Trigonal CsLaO2 from first principles

The starting structure is a calculated one from the Alexandria database (agm002169437).

r2SCAN: meta-GGA DFT (VASP), gave the structure
HSE06: hybrid DFT (VASP), at the r2SCAN geometry

Computing times, on virtual CPUs of a shared AMD EPYC server
Method | k-points | One run
r2SCAN (VASP) | 8×8×8 | 3.8 min on 1 CPU
LAK (VASP) | 8×8×8 | 6.3 min on 1 CPU
TPSSh (VASP) | 5×5×5 | 5.8 min on 12 CPUs
HSE06 (VASP) | 5×5×5 | 4.7 min on 12 CPUs
One run is the wall time to compute the 4-atom cell from scratch, at fixed geometry with those k-points, plus any analysis of its bands, orbitals and charges, which differs between methods.

For the thermal conductivity, force constants were fitted to randomly displaced supercells, with k-meshes of their own, for the phonons' Boltzmann equation with three-phonon, four-phonon and isotope scattering. The crystal is perfect, ordered and at its 0 K volume, and conduction and scattering by electrons are left out. With r2SCAN or PBEsol, half of about 90 measured crystals came within a fifth and nine in ten within a factor of 2, not counting the softest and most anharmonic, for which no value is given. Heat that tunnels between modes is added, by Wigner's formula. Where no program gave Born charges under r2SCAN, PBEsol's were used, which in eleven tests changed a value by up to 4%. Where vibrations are sensitive to thermal motion, as here, PBEsol has typically come out a sixth too low. A learned potential lacks long-range dipole forces, and is typically 10 to 25% from DFT.

The crystal is trigonal (R-3m). Its primitive cell in POSCAR format:
CsLaO2
1.0
-1.8839 3.2631 0
1.8839 3.2631 0
-1.8839 -1.0877 -6.9039
O Cs La
2 1 1
Direct
0.2234 0.5531 0.3297
0.7766 0.4469 0.6703
0 0 0
0.5 0 0.5

Method | Band gap (eV) | Formation energy (eV/atom) | Volume per atom (Å³) | Mean lattice thermal conductivity at 300 K (W/(m K))
r2SCAN | 3.02 | −2.853 | 21.22 | 3.83
HSE06 | 3.99 | n/a | n/a | n/a

In r2SCAN the gap is direct; the valence edge is mainly O p; the conduction edge is mainly Cs d and La d. The machine-learned potential PET-MAD-S 1.6 disagrees on the mean lattice thermal conductivity at 300 K, giving 5.52 W/(m K).

At 0 K, r2SCAN finds no imaginary vibration at the zone centre.